Crystal record: Mg3Si2GeSb6 (P31m)

Mg3Si2GeSb6 was modelled from MgGeN2 (P3m1; itself made from AlN by substitution) by replacing 66.7% of the Ge by Si in an ordered pattern, then replacing N by Sb.

How was it computed?
r2SCAN: meta-GGA DFT (VASP), gave the structure
PBEsol: plane-wave DFT (VASP), relaxed for itself
MACE-MPA-0: machine-learned potential, relaxed for itself
PW91: plane-wave DFT (GPAW), at the r2SCAN geometry

Computing times, on virtual CPUs of a shared server
Method | k-points | One run
r2SCAN (VASP) | 5×6×6 | not given
r2SCAN (GPAW) | 5×6×6 | 64 min on 8 CPUs
PBEsol (VASP) | 5×6×6 | not given
PW91 (GPAW) | 5×6×6 | 27 min on 8 CPUs
LAK (VASP) | 5×6×6 | not given
HSE06 (VASP) | 3×3×3 | not given
MACE-MPA-0 | n/a | under 1 s on 1 CPU
One run is the wall time to compute the 12-atom cell from scratch, at fixed geometry with those k-points, plus any analysis of its bands, orbitals and charges, which differs between methods.

A machine-learned potential finds that this structure, once disturbed, distorts and gains at least 30 meV per atom. The density of states is a broadened average over interpolated bands, and can be 20% or more from the value at the Fermi level itself.

Where are the atoms?
Trigonal, P31m (No. 157), with a = 7.638 Å, c = 7.417 Å
Sb 2b (1/3, 2/3, 0.139), 1a (0, 0, 0.124), 3c (0, 0.6560, 0.619)
Mg 3c (0, 0.6633, 0.010)
Si 2b (1/3, 2/3, 0.478)
Ge 1a (0, 0, 0.475)

What is known of its stability?
At 0 K, MACE-MPA-0 finds no imaginary vibration at the zone centre. In r2SCAN it is unstable against its elements.

What does the calculation predict?
Property | r2SCAN | PBEsol | MACE-MPA-0 | PW91
Formation energy (eV/atom) | 0.021 | 0.108 | 0.034 | n/a
Volume per atom (Å³) | 31.22 | 30.82 | 32.25 | n/a
Bulk modulus (GPa) | n/a | n/a | 37 | n/a
Density of states within 0.4 eV of E_F (states/eV per atom) | 0.36 | 0.43 | n/a | 0.41

It has no band gap in r2SCAN, and the states at the Fermi level are mainly Sb p.